Crystal record: NaCaHgSb (F-43m)

The starting structure is a calculated one from the Open Quantum Materials Database.

VASP relaxed the cell in r2SCAN, with PBE PAW potentials (Na_pv, Ca_sv, Sb, Hg), a 450 eV cutoff, Gaussian smearing of 0.02 eV. A copy was also relaxed with the hybrid HSE06 (VASP).

Computing times, on virtual CPUs of a shared AMD EPYC server
Method | k-points | One run
r2SCAN (VASP) | 6×6×6 | not given
MS2 (GPAW) | 6×6×6 | 66 s on 2 CPUs
rMGGAC (VASP) | 6×6×6 | not given
HSE06 (VASP) | 3×3×3 | not given
PBE0 (VASP) | 3×3×3 | not given
One run is the wall time to compute the 4-atom cell from scratch, at fixed geometry with those k-points, plus any analysis of its bands, orbitals and charges, which differs between methods. Semilocal runs correct the energies, forces and stresses of HSE06 (VASP) and PBE0 (VASP) for a coarse k-mesh, and a single run's time leaves them out.

Spin-orbit coupling is left out of the properties listed below, though the crystal holds Hg and Sb. For the thermal conductivity, force constants were fitted to randomly displaced supercells, with k-meshes of their own, for the phonons' Boltzmann equation with three-phonon, four-phonon and isotope scattering. The crystal is perfect, ordered and at its 0 K volume, and conduction and scattering by electrons are left out. With r2SCAN or PBEsol, half of about 90 measured crystals came within a fifth and nine in ten within a factor of 2, not counting the softest and most anharmonic, for which no value is given. Heat that tunnels between modes is added, by Wigner's formula. Where no program gave Born charges under r2SCAN, PBEsol's were used, which in eleven tests changed a value by up to 4%. Where vibrations are sensitive to thermal motion, as here, PBEsol has typically come out a sixth too low. A random alloy can conduct several times less than an ordered one, and tens of times less if its masses differ widely. A learned potential lacks long-range dipole forces, and is typically 10 to 25% from DFT. The HSE06 k-mesh is coarse, which can put its gap about 0.05 eV off.

The crystal is cubic (F-43m). Its primitive cell in POSCAR format:
NaCaHgSb
1.0
0 3.7847 3.7847
3.7847 0 3.7847
3.7847 3.7847 0
Na Ca Sb Hg
1 1 1 1
Direct
0 0 0
0.5 0.5 0.5
0.25 0.25 0.25
0.75 0.75 0.75

At 0 K, PBEsol in the program Quantum ESPRESSO finds no imaginary vibration at the zone centre.

Property | r2SCAN | HSE06
Band gap (eV) | 0.75 | 0.66
Formation energy (eV/atom) | −0.746 | −0.686
Volume per atom (Å³) | 27.11 | 27.41
Mean lattice thermal conductivity at 300 K (W/(m K)) | 0.804 | n/a

In r2SCAN the gap is direct; the valence edge is mainly Sb p and Hg s. Local-orbital AM05 in the program SIESTA disagrees on the band gap, giving 0.31 eV. PBEsol+D3(BJ) in the program GPAW disagrees on the band gap, giving 0.31 eV.